V2Rh3Pd3 (P63/mmc)

The starting structure is that of ZrPd3 (P63/mmc), with Zr replaced by V, and the Pd on one of its sites replaced by Rh.

VASP relaxed the atoms and the lattice in PBE, with PBE PAW potentials (V_pv, Rh_pv, Pd), a 520 eV cutoff, Gaussian smearing of 0.1 eV and 6×6×3 k-points along the computed cell's own vectors. The spins are collinear and spin–orbit coupling is left out, so no moment has an orbital part. An atom's moment is the part within a sphere round it, so the atoms' moments needn't add up to the cell's. In a test, a search of spin orders like the one below ended with antiparallel spins for three in four known antiferromagnets, and with parallel ones for seven in eight ferromagnets.

Computing times, on virtual CPUs of a shared server
Method | k-points | Work | Runs | Total CPU time
PBE (VASP) | 6×6×3 | 1 cell of 16 atoms, relaxed | 3 | 57 min
A total includes any relaxation, mostly from another method's geometry, and further runs for band edges, spin states, other properties or references, whose cells and meshes can differ.

The PBE formation energy is against the pure elements, each relaxed by the same method, and has no fitted corrections. In a test on known compounds, such values lay typically 0.05 eV per atom from measured enthalpies, and over 0.18 in one case of ten. It doesn't show whether the crystal is stable against other compounds.

Net spin moment of the 16-atom cell: PBE gives 0.35 μB
Formation energy: PBE gives −0.259 eV/atom
Volume: PBE gives 14.19 Å³ per atom

In PBE the state given has parallel spins, and no gap or one of under 0.1 eV. Its spins started with sizes of 2.5 μB on V. The crystal was first relaxed from a start with parallel spins, and one other pattern of signs was then tried at that geometry. The first state is the one given. The other had no atom with a moment of 0.1 μB or more, with a net moment of 0.00 μB for this cell, and lay 2 meV per atom of V above it. So small a difference leaves the true order open. The relaxation kept the symmetry of the atoms and their starting spins. Any distortions of under 0.02 Å were then averaged out.

The crystal is hexagonal (P63/mmc). Its 16-atom cell in extended XYZ format, in Å:
16
Lattice="5.4424 0 0 -2.7212 4.7133 0 0 0 8.8526" pbc="T T T"
V 2.721 1.571 6.639
V 0 3.142 2.213
V 0 0 4.426
V 0 0 0
Rh 1.361 2.357 0
Rh 2.721 0 4.426
Rh -1.361 2.357 0
Rh -1.361 2.357 4.426
Rh 1.361 2.357 4.426
Rh 2.721 0 0
Pd 2.721 3.143 2.213
Pd -1.361 3.928 6.639
Pd 1.361 3.928 6.639
Pd 1.36 0.785 2.213
Pd 4.082 0.785 2.213
Pd 0 1.571 6.639

Spin moments in μB, in the same order of atoms:
PBE: 0.49 0.49 −0.09 −0.09 −0.07 −0.07 −0.07 −0.07 −0.07 −0.07 −0.02 −0.02 −0.02 −0.02 −0.02 −0.02